Relaxed structures: Mg3MoN4

In Mg3MoN4, one N atom in 16 (site 3 of 3) was replaced by P, S or As. All runs used one cell of 32 atoms, in which the atoms and the lattice relaxed.

Mg3MoN4 (Pmn21), relaxed in r2SCAN (VASP):
{"group": "Pmn2_1", "cell": {"a": 6.723, "b": 5.813, "c": 5.221}, "sites": [["Mg", "2a", 0, 0.8385, 0], ["Mg", "4b", 0.2476, 0.669, 0.4993], ["Mo", "2a", 0, 0.1706, 0.4906], ["N", "2a", 0, 0.1732, 0.1372], ["N", "2a", 0, 0.8642, 0.5969], ["N", "4b", 0.231, 0.3228, 0.5976]]}

P substituting for N (site 3 of 3) in Mg3MoN4 (Pmn21), 1 in 16, relaxed in r2SCAN (VASP):
32
Lattice="-0.0024 5.9008 5.2837 -0.0282 -5.8949 5.2771 6.8375 0.0119 -5.3001" pbc="T T T"
N 6.726 -0.835 -3.125
Mo 6.66 0.913 -2.503
N 6.77 -4.876 -0.814
N 6.755 0.979 -0.668
N 3.443 0.743 -0.612
N 4.961 -1.937 -0.517
Mg 5.124 -3.937 0.046
Mg 5.047 1.958 0
Mg 6.782 5.003 0.048
Mo 3.432 -0.998 0.061
N 3.492 -1.022 1.905
N 3.392 4.881 1.895
N 5.172 -4.007 2.15
N 6.774 -0.742 2.09
N 5.274 1.931 2.078
P 1.677 1.975 2.065
Mg 3.39 -4.953 2.539
Mg 1.692 -1.879 2.538
Mo 6.809 1.044 2.627
Mg 5.166 -1.982 2.654
Mg 5.059 3.912 2.659
Mg 3.677 0.817 2.776
Mg 1.68 4.257 2.815
N 1.854 -1.834 4.652
N 4.961 -1.89 4.763
Mg 1.737 -3.919 4.863
N 3.449 0.801 4.85
N 1.806 4.059 4.897
Mg 1.702 1.957 5.211
Mg -0.009 -1.017 5.291
Mo 3.397 -1.008 5.323
N 1.566 1.929 7.434

P substituting for N (site 3 of 3) in Mg3MoN4 (Pmn21), 1 in 16, relaxed in PBEsol (VASP):
32
Lattice="-0.0028 5.903 5.2688 -0.0297 -5.8965 5.2616 6.84 0.0123 -5.286" pbc="T T T"
N 6.726 -0.832 -3.109
Mo 6.665 0.916 -2.495
N 6.768 -4.88 -0.814
N 6.759 0.981 -0.662
N 3.443 0.736 -0.611
N 4.96 -1.938 -0.511
Mg 5.129 -3.937 0.048
Mg 5.044 1.959 -0.008
Mg 6.781 5.009 0.049
Mo 3.433 -1 0.061
N 3.495 -1.017 1.901
N 3.388 4.873 1.889
P 1.678 1.977 2.05
N 6.771 -0.739 2.08
N 5.279 1.935 2.07
N 5.175 -4.007 2.151
Mg 3.392 -4.961 2.518
Mg 1.693 -1.874 2.519
Mg 5.17 -1.982 2.644
Mo 6.81 1.044 2.614
Mg 5.058 3.913 2.65
Mg 3.684 0.819 2.772
Mg 1.675 4.263 2.815
N 1.857 -1.832 4.637
Mg 1.738 -3.92 4.825
N 4.959 -1.887 4.752
N 3.448 0.802 4.848
N 1.804 4.059 4.897
Mg 1.701 1.957 5.196
Mg -0.009 -1.021 5.268
Mo 3.397 -1.009 5.306
N 1.565 1.93 7.421

S substituting for N (site 3 of 3) in Mg3MoN4 (Pmn21), 1 in 16, spin-polarized, relaxed in r2SCAN (VASP):
32
Lattice="-0.0012 5.8934 5.296 -0.0328 -5.897 5.3 6.8063 0.0201 -5.3199" pbc="T T T"
N 6.718 -0.871 -3.2
Mo 6.653 0.834 -2.475
N 6.731 -4.861 -0.803
N 3.421 0.757 -0.599
N 6.76 1.009 -0.635
N 4.94 -1.911 -0.527
Mg 5.043 1.974 -0.017
Mg 6.752 4.988 -0.001
Mg 5.09 -3.92 0.08
Mo 3.406 -0.992 0.05
N 3.44 -1.009 1.899
N 3.388 4.881 1.886
S 1.661 1.993 2.01
N 6.744 -0.751 2.125
N 5.233 1.922 2.08
N 5.166 -3.98 2.151
Mg 3.413 -4.947 2.573
Mg 5.117 -1.993 2.647
Mg 1.682 -1.899 2.576
Mo 6.767 1.039 2.651
Mg 5.052 3.904 2.655
Mg 3.617 0.837 2.764
Mg 1.689 4.23 2.79
N 1.829 -1.839 4.687
N 4.917 -1.881 4.759
N 3.403 0.814 4.837
Mg 1.723 -3.911 4.866
N 1.806 4.028 4.857
Mg -0.017 -1.004 5.346
Mo 3.372 -0.995 5.333
Mg 1.691 1.961 5.323
N 1.564 1.914 7.499

S substituting for N (site 3 of 3) in Mg3MoN4 (Pmn21), 1 in 16, spin-polarized, relaxed in PBEsol (VASP):
32
Lattice="-0.0002 5.8943 5.2796 -0.0364 -5.9065 5.2931 6.8013 0.0271 -5.3099" pbc="T T T"
N 6.708 -0.861 -3.178
Mo 6.659 0.842 -2.466
N 6.72 -4.864 -0.802
N 3.418 0.754 -0.601
N 6.754 0.999 -0.634
N 4.928 -1.913 -0.52
Mo 3.398 -0.991 0.05
Mg 5.035 1.977 -0.024
Mg 6.743 5.001 -0.003
Mg 5.088 -3.92 0.08
N 3.44 -1.006 1.896
N 3.383 4.878 1.874
S 1.64 2.003 1.991
N 6.732 -0.744 2.117
N 5.226 1.927 2.072
N 5.18 -3.987 2.155
Mg 3.416 -4.959 2.561
Mg 5.117 -1.991 2.638
Mg 1.684 -1.898 2.563
Mo 6.759 1.043 2.639
Mg 5.042 3.906 2.648
Mg 3.606 0.841 2.757
Mg 1.684 4.243 2.788
N 4.914 -1.886 4.749
N 1.833 -1.842 4.675
Mg 1.721 -3.915 4.832
N 3.4 0.812 4.835
N 1.798 4.026 4.855
Mg -0.017 -1.024 5.333
Mo 3.37 -0.999 5.317
Mg 1.69 1.958 5.312
N 1.564 1.91 7.489

As substituting for N (site 3 of 3) in Mg3MoN4 (Pmn21), 1 in 16, relaxed in r2SCAN (VASP):
32
Lattice="-0.002 5.914 5.293 -0.0367 -5.9077 5.2859 6.8569 0.0169 -5.3143" pbc="T T T"
N 6.724 -0.84 -3.126
Mo 6.652 0.904 -2.494
N 6.77 -4.889 -0.832
N 6.768 0.982 -0.66
N 3.457 0.733 -0.632
N 4.969 -1.945 -0.516
Mg 5.051 1.963 -0.004
Mg 5.138 -3.942 0.055
Mo 3.444 -0.998 0.064
Mg 6.792 5.023 0.055
N 3.513 -1.017 1.907
N 3.393 4.888 1.894
As 1.7 1.998 2.021
N 6.783 -0.735 2.087
N 5.286 1.941 2.073
N 5.17 -4.015 2.159
Mg 3.397 -4.971 2.523
Mg 1.695 -1.863 2.523
Mo 6.817 1.051 2.621
Mg 5.181 -1.989 2.659
Mg 5.059 3.917 2.666
Mg 3.717 0.806 2.804
Mg 1.682 4.308 2.851
N 1.86 -1.822 4.64
Mg 1.743 -3.92 4.769
N 4.965 -1.89 4.769
N 3.458 0.807 4.873
N 1.807 4.074 4.929
Mg 1.702 1.963 5.226
Mg -0.01 -1.028 5.303
Mo 3.4 -1.009 5.331
N 1.57 1.939 7.474

As substituting for N (site 3 of 3) in Mg3MoN4 (Pmn21), 1 in 16, relaxed in PBEsol (VASP):
32
Lattice="-0.0022 5.9152 5.2797 -0.0382 -5.9083 5.2721 6.8575 0.0173 -5.3017" pbc="T T T"
N 6.721 -0.836 -3.109
Mo 6.656 0.907 -2.485
N 6.765 -4.893 -0.834
N 6.772 0.984 -0.653
N 3.455 0.725 -0.634
N 4.967 -1.946 -0.51
Mg 5.045 1.963 -0.012
Mg 5.144 -3.941 0.06
Mo 3.443 -1 0.064
Mg 6.788 5.029 0.06
N 3.517 -1.009 1.903
N 3.386 4.874 1.889
As 1.702 2 1.998
N 6.777 -0.731 2.076
N 5.289 1.945 2.064
N 5.172 -4.014 2.162
Mg 3.4 -4.981 2.499
Mg 1.696 -1.855 2.503
Mo 6.815 1.051 2.608
Mg 5.184 -1.988 2.65
Mg 5.056 3.917 2.66
Mg 3.725 0.808 2.807
Mg 1.675 4.313 2.856
N 1.863 -1.82 4.624
Mg 1.744 -3.918 4.722
N 4.962 -1.887 4.759
N 3.457 0.809 4.877
N 1.803 4.072 4.934
Mg 1.701 1.963 5.217
Mg -0.009 -1.032 5.281
Mo 3.399 -1.01 5.315
N 1.569 1.939 7.466
